Triclinic Rb5K3Th2Se8 from first principles

This crystal was built from K4ThO4 (C2/m) by replacing O by Se, then replacing 62.5% of the K by Rb in an ordered pattern.

Method
Our DFT code relaxed the cell in HSE06, with our DFT code's soft PAW datasets, plane waves to 420 eV, Gaussian smearing of 0.02 eV. A copy was also relaxed with r2SCAN (our DFT code) and the machine-learned potential SevenNet-0.

Computing times, on virtual CPUs of a shared AMD EPYC server
Method | k-points | One run
HSE06 (our DFT code) | 3×3×2 | 3.9 min on 4 CPUs
r2SCAN (our DFT code) | 3×3×2 | 3.2 min on 2 CPUs
r2SCAN+SOC (our DFT code) | 3×3×2 | 3.4 min on 6 CPUs
SevenNet-0 | n/a | under 1 s on 1 CPU
One run is the wall time to compute the 18-atom cell from scratch, at fixed geometry with those k-points, plus any analysis of its bands, orbitals and charges, which differs between methods.

Spin-orbit coupling is left out of the properties listed below, though the crystal holds Th.

Structure
The crystal is triclinic (P1). Its primitive cell in extended XYZ format, in Å:
18
Lattice="-8.0523 2.2809 0.0198 0.0007 9.1258 0.0019 -2.0261 -2.2836 -9.7093" pbc="T T T"
Se -8.664 9.125 -7.182
Se -8.641 4.558 -7.203
Se -1.52 0.032 -2.5
Se -1.497 4.533 -2.509
Se -3.733 0.006 -8.711
Se -3.724 4.552 -8.715
Se -6.368 9.143 -0.934
Se -6.361 4.543 -0.927
Rb -3.767 6.839 -1.681
Rb -6.336 2.272 -7.988
Rb -6.337 6.849 -7.996
Rb -7.709 9.139 -3.914
Rb -7.663 4.551 -3.927
K -3.667 2.287 -1.603
K -2.299 0.013 -5.85
K -2.291 4.545 -5.852
Th -0.023 9.127 0
Th -0.021 4.561 -0.005

Properties
Band gap (eV): HSE06 gives 2.50, r2SCAN gives 2.08
Formation energy (eV/atom): HSE06 gives −1.508, r2SCAN gives −1.599, SevenNet-0 gives −1.431
Volume per atom (Å³): HSE06 gives 39.66, r2SCAN gives 39.53, SevenNet-0 gives 40.01
Harmonic-mean electron mass (m_e): r2SCAN gives 0.532

In HSE06 the gap is nearly direct in this ordered cell. The hybrid revM06 in the program VASP has no result, as it failed a test of convergence.